Relaxed structures: BaSrPt2Ge6

In BaSrPt2Ge6, every Ba atom was replaced by Ca, La or Eu. Each began in the structure of BaSrPt2Ge6, and the atoms and the lattice relaxed within its symmetry.

BaSrPt2Ge6 (Amm2), relaxed in PBEsol (our DFT code):
{"group": "Amm2", "cell": {"a": 6.377, "b": 6.416, "c": 10.108}, "sites": [["Ba", "2b", 0.5, 0, 0.5], ["Ge", "2a", 0, 0, 0.598], ["Ge", "2b", 0.5, 0, 0.0999], ["Ge", "8f", 0.248, 0.248, 0.7458], ["Pt", "2a", 0, 0, 0.352], ["Pt", "2b", 0.5, 0, 0.8546], ["Sr", "2a", 0, 0, 0.001]]}

BaSrPt2Ge6 (Amm2), relaxed in MS-PBEl (VASP):
{"group": "Amm2", "cell": {"a": 6.389, "b": 6.459, "c": 10.188}, "sites": [["Ba", "2b", 0.5, 0, 0.5007], ["Ge", "2a", 0, 0, 0.5984], ["Ge", "2b", 0.5, 0, 0.0999], ["Ge", "8f", 0.2493, 0.2494, 0.7456], ["Pt", "2a", 0, 0, 0.3524], ["Pt", "2b", 0.5, 0, 0.8549], ["Sr", "2a", 0, 0, 0.0001]]}

BaSrPt2Ge6 (Amm2), relaxed in HISS (our DFT code):
{"group": "Amm2", "cell": {"a": 6.377, "b": 6.412, "c": 10.158}, "sites": [["Ba", "2b", 0.5, 0, 0.5005], ["Ge", "2a", 0, 0, 0.598], ["Ge", "2b", 0.5, 0, 0.0993], ["Ge", "8f", 0.2477, 0.248, 0.746], ["Pt", "2a", 0, 0, 0.3513], ["Pt", "2b", 0.5, 0, 0.8536], ["Sr", "2a", 0, 0, 0.0018]]}

SrCaPt2Ge6 (Amm2), relaxed in r2SCAN (our DFT code):
{"group": "Amm2", "cell": {"a": 6.316, "b": 6.369, "c": 10.056}, "sites": [["Ca", "2b", 0.5, 0, 0.502], ["Ge", "2a", 0, 0, 0.599], ["Ge", "2b", 0.5, 0, 0.0975], ["Ge", "8f", 0.252, 0.2484, 0.2452], ["Pt", "2a", 0, 0, 0.3558], ["Pt", "2b", 0.5, 0, 0.854], ["Sr", "2a", 0, 0, 0.9995]]}

SrCaPt2Ge6 (Amm2), relaxed in HSE06 (our DFT code):
{"group": "Amm2", "cell": {"a": 6.293, "b": 6.337, "c": 10.128}, "sites": [["Ca", "2b", 0.5, 0, 0.5015], ["Ge", "2a", 0, 0, 0.5977], ["Ge", "2b", 0.5, 0, 0.0964], ["Ge", "8f", 0.2515, 0.2487, 0.2453], ["Pt", "2a", 0, 0, 0.3564], ["Pt", "2b", 0.5, 0, 0.8549], ["Sr", "2a", 0, 0, 0.0004]]}

SrCaPt2Ge6 (Amm2), relaxed in HISS (our DFT code):
{"group": "Amm2", "cell": {"a": 6.263, "b": 6.301, "c": 10.103}, "sites": [["Ca", "2b", 0.5, 0, 0.5021], ["Ge", "2a", 0, 0, 0.5976], ["Ge", "2b", 0.5, 0, 0.0964], ["Ge", "8f", 0.2514, 0.2488, 0.245], ["Pt", "2a", 0, 0, 0.3564], ["Pt", "2b", 0.5, 0, 0.8548], ["Sr", "2a", 0, 0, 0.0011]]}

SrLaPt2Ge6 (Amm2), relaxed in r2SCAN (our DFT code):
{"group": "Amm2", "cell": {"a": 6.392, "b": 6.384, "c": 10.016}, "sites": [["Ge", "2a", 0, 0, 0.5992], ["Ge", "2b", 0.5, 0, 0.0983], ["Ge", "8f", 0.2506, 0.2485, 0.2447], ["La", "2b", 0.5, 0, 0.5091], ["Pt", "2a", 0, 0, 0.3526], ["Pt", "2b", 0.5, 0, 0.8519], ["Sr", "2a", 0, 0, 0.9989]]}

SrLaPt2Ge6 (Amm2), relaxed in HSE06 (our DFT code):
{"group": "Amm2", "cell": {"a": 6.367, "b": 6.353, "c": 10.05}, "sites": [["Ge", "2a", 0, 0, 0.5982], ["Ge", "2b", 0.5, 0, 0.0972], ["Ge", "8f", 0.2506, 0.2485, 0.2445], ["La", "2b", 0.5, 0, 0.5107], ["Pt", "2a", 0, 0, 0.353], ["Pt", "2b", 0.5, 0, 0.8521], ["Sr", "2a", 0, 0, 0.9993]]}

SrLaPt2Ge6 (Amm2), relaxed in HISS (our DFT code):
{"group": "Amm2", "cell": {"a": 6.341, "b": 6.325, "c": 10.012}, "sites": [["Ge", "2a", 0, 0, 0.5984], ["Ge", "2b", 0.5, 0, 0.0975], ["Ge", "8f", 0.2504, 0.2485, 0.2444], ["La", "2b", 0.5, 0, 0.5109], ["Pt", "2a", 0, 0, 0.3528], ["Pt", "2b", 0.5, 0, 0.8518], ["Sr", "2a", 0, 0, 0.9996]]}

SrEuPt2Ge6 (Amm2), spin-polarized, relaxed in r2SCAN (our DFT code):
{"group": "Amm2", "cell": {"a": 6.347, "b": 6.386, "c": 10.046}, "sites": [["Eu", "2b", 0.5, 0, 0.5042], ["Ge", "2a", 0, 0, 0.599], ["Ge", "2b", 0.5, 0, 0.0979], ["Ge", "8f", 0.2515, 0.2486, 0.2452], ["Pt", "2a", 0, 0, 0.3541], ["Pt", "2b", 0.5, 0, 0.8532], ["Sr", "2a", 0, 0, 0.9993]]}

SrEuPt2Ge6 (Amm2), spin-polarized, relaxed in MS-PBEl (VASP):
{"group": "Amm2", "cell": {"a": 6.322, "b": 6.36, "c": 10.076}, "sites": [["Eu", "2b", 0.5, 0, 0.5053], ["Ge", "2a", 0, 0, 0.5976], ["Ge", "2b", 0.5, 0, 0.0966], ["Ge", "8f", 0.2507, 0.2494, 0.2452], ["Pt", "2a", 0, 0, 0.3549], ["Pt", "2b", 0.5, 0, 0.8539], ["Sr", "2a", 0, 0, 0.9994]]}

SrEuPt2Ge6 (Amm2), spin-polarized, relaxed in HSE06 (our DFT code):
{"group": "Amm2", "cell": {"a": 6.329, "b": 6.371, "c": 10.12}, "sites": [["Eu", "2b", 0.5, 0, 0.5032], ["Ge", "2a", 0, 0, 0.5975], ["Ge", "2b", 0.5, 0, 0.097], ["Ge", "8f", 0.2509, 0.2493, 0.2456], ["Pt", "2a", 0, 0, 0.3543], ["Pt", "2b", 0.5, 0, 0.854], ["Sr", "2a", 0, 0, 0.0002]]}

SrEuPt2Ge6 (Amm2), spin-polarized, relaxed in HISS (our DFT code):
{"group": "Amm2", "cell": {"a": 6.299, "b": 6.338, "c": 10.089}, "sites": [["Eu", "2b", 0.5, 0, 0.5039], ["Ge", "2a", 0, 0, 0.5975], ["Ge", "2b", 0.5, 0, 0.097], ["Ge", "8f", 0.251, 0.2492, 0.2453], ["Pt", "2a", 0, 0, 0.3541], ["Pt", "2b", 0.5, 0, 0.8539], ["Sr", "2a", 0, 0, 0.0007]]}

SrCaPt2Ge6 (Amm2), held on the lattice of BaSrPt2Ge6, relaxed in PBEsol (our DFT code):
{"group": "Amm2", "cell": {"a": 6.377, "b": 6.416, "c": 10.108}, "sites": [["Ca", "2b", 0.5, 0, 0.5022], ["Ge", "2a", 0, 0, 0.5984], ["Ge", "2b", 0.5, 0, 0.0969], ["Ge", "8f", 0.2516, 0.2486, 0.2456], ["Pt", "2a", 0, 0, 0.3551], ["Pt", "2b", 0.5, 0, 0.8534], ["Sr", "2a", 0, 0, 0.0001]]}

SrCaPt2Ge6 (Amm2), held on the lattice of BaSrPt2Ge6, relaxed in r2SCAN (our DFT code):
{"group": "Amm2", "cell": {"a": 6.43, "b": 6.47, "c": 10.166}, "sites": [["Ca", "2b", 0.5, 0, 0.5032], ["Ge", "2a", 0, 0, 0.5982], ["Ge", "2b", 0.5, 0, 0.0968], ["Ge", "8f", 0.2521, 0.2483, 0.246], ["Pt", "2a", 0, 0, 0.3542], ["Pt", "2b", 0.5, 0, 0.8524], ["Sr", "2a", 0, 0, 0.9999]]}

SrCaPt2Ge6 (Amm2), held on the lattice of BaSrPt2Ge6, relaxed in HSE06 (our DFT code):
{"group": "Amm2", "cell": {"a": 6.402, "b": 6.44, "c": 10.2}, "sites": [["Ca", "2b", 0.5, 0, 0.5023], ["Ge", "2a", 0, 0, 0.5973], ["Ge", "2b", 0.5, 0, 0.0962], ["Ge", "8f", 0.2517, 0.2486, 0.2461], ["Pt", "2a", 0, 0, 0.3547], ["Pt", "2b", 0.5, 0, 0.8531], ["Sr", "2a", 0, 0, 0.0005]]}

SrCaPt2Ge6 (Amm2), held on the lattice of BaSrPt2Ge6, relaxed in HISS (our DFT code):
{"group": "Amm2", "cell": {"a": 6.375, "b": 6.411, "c": 10.162}, "sites": [["Ca", "2b", 0.5, 0, 0.5028], ["Ge", "2a", 0, 0, 0.5974], ["Ge", "2b", 0.5, 0, 0.0963], ["Ge", "8f", 0.2515, 0.2486, 0.2459], ["Pt", "2a", 0, 0, 0.3545], ["Pt", "2b", 0.5, 0, 0.8528], ["Sr", "2a", 0, 0, 0.001]]}
